Relaxed structures: WB

Hydrostatic pressure was applied to WB. The atoms and the lattice relaxed at each pressure.

WB (Cmcm), at 5 GPa, relaxed in r2SCAN (VASP):
{"group": "Cmcm", "cell": {"a": 3.151, "b": 8.43, "c": 3.083}, "sites": [["B", "4c", 0, 0.4388, 0.25], ["W", "4c", 0, 0.1447, 0.25]]}

WB (Cmcm), at 10 GPa, relaxed in r2SCAN (VASP):
{"group": "Cmcm", "cell": {"a": 3.137, "b": 8.396, "c": 3.069}, "sites": [["B", "4c", 0, 0.4388, 0.25], ["W", "4c", 0, 0.1449, 0.25]]}

WB (Cmcm), at 20 GPa, relaxed in r2SCAN (VASP):
{"group": "Cmcm", "cell": {"a": 3.111, "b": 8.334, "c": 3.044}, "sites": [["B", "4c", 0, 0.4387, 0.25], ["W", "4c", 0, 0.1451, 0.25]]}
